Relaxed structures: CaMgSbI

In CaMgSbI, every Sb atom was replaced by As or Bi. Each began in the structure of CaMgSbI, and the atoms and the lattice relaxed within its symmetry.

CaMgSbI (R-3m), relaxed in LDA (SIESTA):
{"group": "R-3m", "cell": {"a": 4.555, "c": 41.865}, "sites": [["Ca", "6c", 0, 0, 0.0892], ["I", "6c", 0, 0, 0.2047], ["Mg", "6c", 0, 0, 0.3103], ["Sb", "6c", 0, 0, 0.3796]]}

CaMgAsI (R-3m), relaxed in rVV10 (our DFT code):
{"group": "R-3m", "cell": {"a": 4.401, "c": 42.556}, "sites": [["As", "6c", 0, 0, 0.3755], ["Ca", "6c", 0, 0, 0.0841], ["I", "6c", 0, 0, 0.2062], ["Mg", "6c", 0, 0, 0.3109]]}

CaMgAsI (R-3m), relaxed in r2SCAN+D3(BJ) (our DFT code):
{"group": "R-3m", "cell": {"a": 4.352, "c": 42.6}, "sites": [["As", "6c", 0, 0, 0.3747], ["Ca", "6c", 0, 0, 0.0829], ["I", "6c", 0, 0, 0.2078], ["Mg", "6c", 0, 0, 0.3112]]}

CaMgBiI (R-3m), relaxed in rVV10 (our DFT code):
{"group": "R-3m", "cell": {"a": 4.722, "c": 43.251}, "sites": [["Bi", "6c", 0, 0, 0.3804], ["Ca", "6c", 0, 0, 0.0909], ["I", "6c", 0, 0, 0.2041], ["Mg", "6c", 0, 0, 0.3108]]}

CaMgBiI (R-3m), relaxed in r2SCAN+D3(BJ) (our DFT code):
{"group": "R-3m", "cell": {"a": 4.663, "c": 43.402}, "sites": [["Bi", "6c", 0, 0, 0.3791], ["Ca", "6c", 0, 0, 0.0892], ["I", "6c", 0, 0, 0.2059], ["Mg", "6c", 0, 0, 0.311]]}

CaMgBiI (R-3m), relaxed in LDA (SIESTA):
{"group": "R-3m", "cell": {"a": 4.629, "c": 41.999}, "sites": [["Bi", "6c", 0, 0, 0.3811], ["Ca", "6c", 0, 0, 0.0909], ["I", "6c", 0, 0, 0.2041], ["Mg", "6c", 0, 0, 0.3105]]}

CaMgAsI (R-3m), held on the lattice of CaMgSbI, relaxed in HSE06+D3 (VASP):
{"group": "R-3m", "cell": {"a": 4.606, "c": 43.87}, "sites": [["As", "6c", 0, 0, 0.3726], ["Ca", "6c", 0, 0, 0.0789], ["I", "6c", 0, 0, 0.2154], ["Mg", "6c", 0, 0, 0.3118]]}

CaMgAsI (R-3m), held on the lattice of CaMgSbI, relaxed in rVV10 (our DFT code):
{"group": "R-3m", "cell": {"a": 4.643, "c": 43.097}, "sites": [["As", "6c", 0, 0, 0.3744], ["Ca", "6c", 0, 0, 0.082], ["I", "6c", 0, 0, 0.211], ["Mg", "6c", 0, 0, 0.3112]]}

CaMgAsI (R-3m), held on the lattice of CaMgSbI, relaxed in r2SCAN+D3(BJ) (our DFT code):
{"group": "R-3m", "cell": {"a": 4.596, "c": 43.24}, "sites": [["As", "6c", 0, 0, 0.3734], ["Ca", "6c", 0, 0, 0.0802], ["I", "6c", 0, 0, 0.2133], ["Mg", "6c", 0, 0, 0.3114]]}
